Relaxed structures: MoReS2Se2

Biaxial strain was applied to a sheet of MoReS2Se2 in its plane. Positive strain is tensile. Only the atoms relaxed in the strained cells.

A sheet of MoReS2Se2, relaxed in PBE (GPAW):
6
Lattice="5.6506 0 0 0 3.1888 0 0 0 16.4008" pbc="T T F"
Se 0.936 1.594 6.49
Se 3.783 0 6.645
Mo 0.131 0 8.299
Re 2.681 1.594 8.301
S 3.771 0 9.742
S 0.942 1.594 9.914

A sheet of MoReS2Se2, +0.5% biaxial strain in its plane, relaxed in PBE (GPAW):
6
Lattice="5.6788 0 0 0 3.2049 0 0 0 16.4008" pbc="T T F"
Se 0.94 1.602 6.501
Se 3.801 0 6.652
Mo 0.13 0 8.298
Re 2.697 1.602 8.301
S 3.789 0 9.735
S 0.947 1.602 9.903

A sheet of MoReS2Se2, +1% biaxial strain in its plane, relaxed in PBE (GPAW):
6
Lattice="5.7071 0 0 0 3.2208 0 0 0 16.4008" pbc="T T F"
Se 0.945 1.61 6.512
Se 3.819 0 6.659
Mo 0.128 0 8.297
Re 2.714 1.61 8.301
S 3.806 0 9.73
S 0.953 1.61 9.892

A sheet of MoReS2Se2, +1.5% biaxial strain in its plane, relaxed in PBE (GPAW):
6
Lattice="5.7353 0 0 0 3.2367 0 0 0 16.4008" pbc="T T F"
Se 0.951 1.618 6.524
Se 3.837 0 6.665
Mo 0.124 0 8.296
Re 2.734 1.618 8.3
S 3.823 0 9.725
S 0.959 1.618 9.879
